Monoclinic LaYH2I4 from first principles

This crystal was derived from LaHBr2 (P63/mmc) by replacing Br by I, then replacing 50% of the La by Sc in an ordered pattern, then replacing Sc by Y.

Structure relaxed by rVV10 in a DFT program. Also run on that structure: the hybrid HSE06+D3(BJ). Relaxed separately: the machine-learned potential PET-OMat-S+D3(BJ).

Computing times, on virtual CPUs of a shared AMD EPYC server
Method | k-points | One run
rVV10 | 6×4×6 | 69 s on 4 CPUs
r2SCAN+D3(BJ) | 6×4×6 | 70 s on 2 CPUs
HSE06+D3(BJ) | 4×2×4 | 87 s on 4 CPUs
HSE03 | 4×2×4 | 81 s on 4 CPUs
PET-OMat-S+D3(BJ) | n/a | under 1 s on 1 CPU
One run is the wall time to compute the 16-atom cell from scratch, at fixed geometry with those k-points, plus any analysis of its bands, orbitals and charges, which differs between methods. Semilocal runs correct the energies, forces and stresses of HSE06+D3(BJ) and HSE03 for a coarse k-mesh, and a single run's time leaves them out.

Spin-orbit coupling is left out of the properties listed below, though the crystal holds I. The formation energy's elemental references include the I2 molecule. The HSE06+D3(BJ) k-mesh is coarse, which can put its gap about 0.05 eV off. The geometry comes from the rVV10 functional, which tends to make lattice constants too large, by up to about 3%. A review of the runs doubts the harmonic-mean hole mass from rVV10, as the result may have an error that comes from the set-up or the analysis.

Band gap (eV): rVV10 gives 2.64, HSE06+D3(BJ) gives 3.61
Formation energy (eV/atom): rVV10 gives −1.530, PET-OMat-S+D3(BJ) gives −1.537
Volume per atom (Å³): rVV10 gives 28.53, PET-OMat-S+D3(BJ) gives 27.24
Bulk modulus (GPa): PET-OMat-S+D3(BJ) gives 28
Harmonic-mean hole mass (m_e): rVV10 gives 2.73, HSE06+D3(BJ) gives 1.52

In rVV10 the gap is indirect; the valence edge is mainly I p and H s; the conduction edge is mainly La d and La f.

At 0 K, PET-OMat-S+D3(BJ) finds no imaginary vibration in a supercell of 32 atoms.

Monoclinic, C2/m (No. 12), with a = 31.725 Å, b = 4.126 Å, c = 7.156 Å, β = 103.0°
H 4i (0.1250, 0, 0.442), 4i (0.3750, 0, 0.030)
I 4i (0.0538, 0, 0.728), 4i (0.5550, 0, 0.213), 4i (0.3047, 0, 0.646), 4i (0.8042, 0, 0.130)
Y 4i (0.1251, 0, 0.125)
La 4i (0.3751, 0, 0.377)